Crystal record: SiTiN2 (P4/nmm)

This crystal was modelled from HfTiN2 (P4/nmm; itself made from TiN by substitution) by replacing Hf by Si.

PBEsol: plane-wave DFT, gave the structure
PET-MAD-S 1.6: machine-learned potential, relaxed for itself

Computing times, on virtual CPUs of a shared Intel Xeon (Granite Rapids) server
Method | k-points | One run
PBEsol | 14×14×5 | 34 s on 1 CPU
PET-MAD-S 1.6 | n/a | under 1 s on 1 CPU
One run is the wall time to compute the 8-atom cell from scratch, at fixed geometry with those k-points, plus any analysis of its bands, orbitals and charges, which differs between methods.

A machine-learned potential finds that this structure, once disturbed, distorts and gains at least 45 meV per atom. The density of states is a broadened average over interpolated bands, and can be 20% or more from the value at the Fermi level itself.

The crystal is tetragonal (P4/nmm). Its primitive cell in fractional coordinates:
a, b, c = 2.897, 2.897, 8.349 Å; α, β, γ = 90°, 90°, 90°
N 0.5 0 0.1061
N 0 0.5 0.3362
N 0.5 0 0.6638
N 0 0.5 0.8939
Ti 0.5 0 0.3921
Ti 0 0.5 0.6079
Si 0.5 0 0.8738
Si 0 0.5 0.1262

At 0 K, PBEsol finds it unstable, with imaginary vibration at the zone centre (down to 261i cm⁻¹).

Property | PBEsol | PET-MAD-S 1.6
Formation energy (eV/atom) | −0.995 | −1.052
Volume per atom (Å³) | 8.76 | 8.82
Density of states at E_F (states/eV per atom) | 0.38 | n/a
Highest phonon at Γ (cm⁻¹) | 758 | 795

It has no band gap in PBEsol, and the states at the Fermi level are mainly Ti d.